Relaxed structures: Na

In pure Na, a fraction x of the Na atoms was replaced by Li. Every composition used one cell of 6 atoms, and the atoms and the lattice relaxed.

Na (P63/mmc), relaxed in PBEsol (VASP):
{"group": "P6_3/mmc", "cell": {"a": 3.716, "c": 6.075}, "sites": [["Na", "2c", "1/3", "2/3", 0.25]]}

Na (P63/mmc), relaxed in LDA (GPAW):
{"group": "P6_3/mmc", "cell": {"a": 3.611, "c": 5.907}, "sites": [["Na", "2c", "1/3", "2/3", 0.25]]}

Na2Li (Cmcm), relaxed in PBEsol (VASP):
{"group": "Cmcm", "cell": {"a": 10.788, "b": 6.031, "c": 5.695}, "sites": [["Li", "4c", 0, 0.3403, 0.25], ["Na", "8g", 0.1598, 0.1827, 0.75]]}

Na2Li (Cmcm), relaxed in r2SCAN (GPAW):
{"group": "Cmcm", "cell": {"a": 10.912, "b": 6.111, "c": 5.79}, "sites": [["Li", "4c", 0, 0.3402, 0.25], ["Na", "8g", 0.1603, 0.1811, 0.75]]}

NaLi5 (P-62m), relaxed in PBEsol (VASP):
{"group": "P-62m", "cell": {"a": 5.537, "c": 5.149}, "sites": [["Li", "2d", "1/3", "2/3", 0.5], ["Li", "3f", 0, 0.3528, 0], ["Na", "1b", 0, 0, 0.5]]}

NaLi5 (P-62m), relaxed in r2SCAN (GPAW):
{"group": "P-62m", "cell": {"a": 5.622, "c": 5.243}, "sites": [["Li", "2d", "1/3", "2/3", 0.5], ["Li", "3f", 0, 0.3522, 0], ["Na", "1b", 0, 0, 0.5]]}

Li (P63/mmc), relaxed in LDA (GPAW):
{"group": "P6_3/mmc", "cell": {"a": 3.003, "c": 4.899}, "sites": [["Li", "2c", "1/3", "2/3", 0.25]]}
